Relaxed structures: TiTa

The crystal structure of TiTa was changed from P-6m2 to Cmmm, CuPt type or CsCl type. The composition was held, and the atoms and the lattice relaxed within each structure's symmetry.

TiTa (P-6m2), unstable to distortion according to a learned potential, relaxed in PBE (VASP):
{"group": "P-6m2", "cell": {"a": 2.927, "c": 4.856}, "sites": [["Ta", "1e", "2/3", "1/3", 0], ["Ti", "1b", 0, 0, 0.5]]}

TiTa (R-3m), unstable to distortion according to a learned potential, relaxed in PBE (VASP):
{"group": "R-3m", "cell": {"a": 2.947, "c": 14.406}, "sites": [["Ta", "3a", 0, 0, 0], ["Ti", "3b", 0, 0, 0.5]]}
